Relaxed structures: Ta2TiMo5

In Ta2TiMo5, a fraction x of the Ti atoms was replaced by W. Every composition used one cell of 16 atoms with 2 of these sites, and the atoms and the lattice relaxed.

Ta2TiMo5 (Fmmm), relaxed in r2SCAN (our DFT code) (doubtful: the k-mesh, or the interpolation on it, may be too coarse):
{"group": "Fmmm", "cell": {"a": 6.374, "b": 6.375, "c": 12.698}, "sites": [["Mo", "4b", 0, 0, 0.5], ["Mo", "16j", 0.25, 0.25, 0.1229], ["Ta", "8i", 0, 0, 0.2476], ["Ti", "4a", 0, 0, 0]]}

Ta2TiMo5 (started in Fmmm), relaxed in TM (VASP) (doubtful: the k-mesh, or the interpolation on it, may be too coarse):
{"group": "I4/mmm", "cell": {"a": 4.502, "c": 12.687}, "sites": [["Mo", "2b", 0, 0, 0.5], ["Mo", "8g", 0, 0.5, 0.1229], ["Ta", "4e", 0, 0, 0.248], ["Ti", "2a", 0, 0, 0]]}

Ta2TiMo5 (Fmmm), relaxed in HSE06 (our DFT code) (doubtful: the k-mesh, or the interpolation on it, may be too coarse):
{"group": "Fmmm", "cell": {"a": 6.349, "b": 6.356, "c": 12.649}, "sites": [["Mo", "4b", 0, 0, 0.5], ["Mo", "16j", 0.25, 0.25, 0.1225], ["Ta", "8i", 0, 0, 0.2472], ["Ti", "4a", 0, 0, 0]]}

Ta4TiWMo10 (Cmmm), relaxed in TM (VASP) (doubtful: the k-mesh, or the interpolation on it, may be too coarse):
{"group": "Cmmm", "cell": {"a": 6.354, "b": 12.736, "c": 6.363}, "sites": [["Mo", "2b", 0, 0.5, 0], ["Mo", "2d", 0, 0, 0.5], ["Mo", "16r", 0.2492, 0.1226, 0.2493], ["Ta", "4i", 0, 0.2489, 0], ["Ta", "4j", 0, 0.2511, 0.5], ["Ti", "2c", 0, 0.5, 0.5], ["W", "2a", 0, 0, 0]]}

Ta4TiWMo10 (Cmmm), relaxed in HSE06 (our DFT code) (doubtful: the k-mesh, or the interpolation on it, may be too coarse):
{"group": "Cmmm", "cell": {"a": 6.336, "b": 12.71, "c": 6.349}, "sites": [["Mo", "2b", 0, 0.5, 0], ["Mo", "2d", 0, 0, 0.5], ["Mo", "16r", 0.2489, 0.1221, 0.249], ["Ta", "4i", 0, 0.2486, 0], ["Ta", "4j", 0, 0.2517, 0.5], ["Ti", "2c", 0, 0.5, 0.5], ["W", "2a", 0, 0, 0]]}

Ta2WMo5 (Fmmm), relaxed in r2SCAN (our DFT code) (doubtful: the k-mesh, or the interpolation on it, may be too coarse):
{"group": "Fmmm", "cell": {"a": 6.363, "b": 6.366, "c": 12.772}, "sites": [["Mo", "4b", 0, 0, 0.5], ["Mo", "16j", 0.25, 0.25, 0.1222], ["Ta", "8i", 0, 0, 0.2496], ["W", "4a", 0, 0, 0]]}

Ta2WMo5 (Fmmm), relaxed in TM (VASP) (doubtful: the k-mesh, or the interpolation on it, may be too coarse):
{"group": "Fmmm", "cell": {"a": 6.357, "b": 6.358, "c": 12.757}, "sites": [["Mo", "4b", 0, 0, 0.5], ["Mo", "16j", 0.25, 0.25, 0.1224], ["Ta", "8i", 0, 0, 0.2496], ["W", "4a", 0, 0, 0]]}

Ta2WMo5 (Fmmm), relaxed in HSE06 (our DFT code) (doubtful: the k-mesh, or the interpolation on it, may be too coarse):
{"group": "Fmmm", "cell": {"a": 6.338, "b": 6.346, "c": 12.733}, "sites": [["Mo", "4b", 0, 0, 0.5], ["Mo", "16j", 0.25, 0.25, 0.1218], ["Ta", "8i", 0, 0, 0.2495], ["W", "4a", 0, 0, 0]]}
